Relaxed structures: Pt5Au

The amount of Ni in Pt5Au was varied, by putting it in place of one Pt atom (site 3 of 3) in cells of 24, 12 and 6 atoms. In each cell the atoms and the lattice relaxed.

Ni substituting for Pt (site 3 of 3) in Pt5Au (P4/mmm), 5% Ni, spin-polarized, relaxed in r2SCAN:
{"group": "I4mm", "cell": {"a": 5.593, "c": 23.795}, "sites": [["Au", "2a", 0, 0, 0.4993], ["Au", "2a", 0, 0, 0.9993], ["Au", "4b", 0, 0.5, 0.4988], ["Ni", "2a", 0, 0, 0.3313], ["Pt", "2a", 0, 0, 0.1693], ["Pt", "2a", 0, 0, 0.6688], ["Pt", "2a", 0, 0, 0.8316], ["Pt", "4b", 0, 0.5, 0.17], ["Pt", "4b", 0, 0.5, 0.3314], ["Pt", "8c", 0.2469, 0.2469, 0.4108], ["Pt", "8c", 0.2472, 0.2472, 0.2521], ["Pt", "8c", 0.2499, 0.2499, 0.0871]]}

Ni substituting for Pt (site 3 of 3) in Pt5Au (P4/mmm), 5% Ni, spin-polarized, relaxed in PBEsol:
{"group": "I4mm", "cell": {"a": 5.565, "c": 23.543}, "sites": [["Au", "2a", 0, 0, 0.4994], ["Au", "2a", 0, 0, 0.9992], ["Au", "4b", 0, 0.5, 0.4989], ["Ni", "2a", 0, 0, 0.3315], ["Pt", "2a", 0, 0, 0.169], ["Pt", "2a", 0, 0, 0.6687], ["Pt", "2a", 0, 0, 0.8318], ["Pt", "4b", 0, 0.5, 0.1696], ["Pt", "4b", 0, 0.5, 0.3316], ["Pt", "8c", 0.247, 0.247, 0.4113], ["Pt", "8c", 0.2474, 0.2474, 0.2518], ["Pt", "8c", 0.25, 0.25, 0.0868]]}

Ni substituting for Pt (site 3 of 3) in Pt5Au (P4/mmm), 5% Ni, spin-polarized, relaxed in HSE06 (doubtful):
{"group": "I4mm", "cell": {"a": 5.602, "c": 23.691}, "sites": [["Au", "2a", 0, 0, 0.0004], ["Au", "2a", 0, 0, 0.4993], ["Au", "4b", 0, 0.5, 0.4988], ["Ni", "2a", 0, 0, 0.3327], ["Pt", "2a", 0, 0, 0.1686], ["Pt", "2a", 0, 0, 0.6673], ["Pt", "2a", 0, 0, 0.8318], ["Pt", "4b", 0, 0.5, 0.1694], ["Pt", "4b", 0, 0.5, 0.3319], ["Pt", "8c", 0.2468, 0.2468, 0.2514], ["Pt", "8c", 0.2478, 0.2478, 0.4114], ["Pt", "8c", 0.2497, 0.2497, 0.5871]]}

Ni substituting for Pt (site 3 of 3) in Pt5Au (P4/mmm), 10% Ni, spin-polarized, relaxed in r2SCAN:
12
Lattice="-2.7772 2.7772 0 -2.7772 -2.7772 0 2.7772 0 11.918" pbc="T T T"
Pt -2.777 0 0.094
Pt 0 0 0.094
Ni -1.389 -1.389 1.938
Pt -1.389 1.389 1.943
Pt -2.777 0 3.791
Pt 0 0 3.791
Au -1.389 -1.389 5.929
Au -1.389 1.389 5.908
Pt -2.777 0 8.032
Pt 0 0 8.032
Pt -1.389 -1.389 10.032
Pt -1.389 1.389 10.006

Ni substituting for Pt (site 3 of 3) in Pt5Au (P4/mmm), 10% Ni, spin-polarized, relaxed in PBEsol:
12
Lattice="-2.759 2.759 0 -2.759 -2.759 0 2.759 0 11.8283" pbc="T T T"
Pt -2.759 0 0.088
Pt 0 0 0.088
Ni -1.379 -1.379 1.93
Pt -1.379 1.379 1.931
Pt -2.759 0 3.773
Pt 0 0 3.773
Au -1.379 -1.379 5.88
Au -1.379 1.379 5.867
Pt -2.759 0 7.966
Pt 0 0 7.966
Pt -1.379 1.379 9.928
Pt -1.379 -1.379 9.951

Ni substituting for Pt (site 3 of 3) in Pt5Au (P4/mmm), 10% Ni, spin-polarized, relaxed in HSE06 (doubtful):
12
Lattice="-2.7757 2.7757 0 -2.7757 -2.7757 0 2.7757 0 11.9537" pbc="T T T"
Pt -2.776 0 0.063
Pt 0 0 0.063
Pt -1.388 1.388 1.943
Ni -1.388 -1.388 1.958
Pt -2.776 0 3.825
Pt 0 0 3.825
Au -1.388 -1.388 5.95
Au -1.388 1.388 5.95
Pt -2.776 0 8.068
Pt 0 0 8.068
Pt -1.388 1.388 10
Pt -1.388 -1.388 10.058

Ni substituting for Pt (site 3 of 3) in Pt5Au (P4/mmm), 20% Ni, spin-polarized, relaxed in r2SCAN:
6
Lattice="2.7758 0 0 0 2.7758 0 0 0 11.6342" pbc="T T T"
Pt 0 0 0.207
Ni 1.388 1.388 1.904
Pt 0 0 3.59
Au 1.388 1.388 5.725
Pt 0 0 7.838
Pt 1.388 1.388 9.821

Ni substituting for Pt (site 3 of 3) in Pt5Au (P4/mmm), 20% Ni, spin-polarized, relaxed in PBEsol:
6
Lattice="2.76 0 0 0 2.76 0 0 0 11.5102" pbc="T T T"
Pt 0 0 0.194
Ni 1.38 1.38 1.881
Pt 0 0 3.562
Au 1.38 1.38 5.664
Pt 0 0 7.755
Pt 1.38 1.38 9.72

Ni substituting for Pt (site 3 of 3) in Pt5Au (P4/mmm), 20% Ni, spin-polarized, relaxed in HSE06:
6
Lattice="2.7519 0 0 0 2.7519 0 0 0 11.9003" pbc="T T T"
Pt 0 0 0.155
Ni 1.376 1.376 1.945
Pt 0 0 3.727
Au 1.376 1.376 5.88
Pt 0 0 8.017
Pt 1.376 1.376 10.027
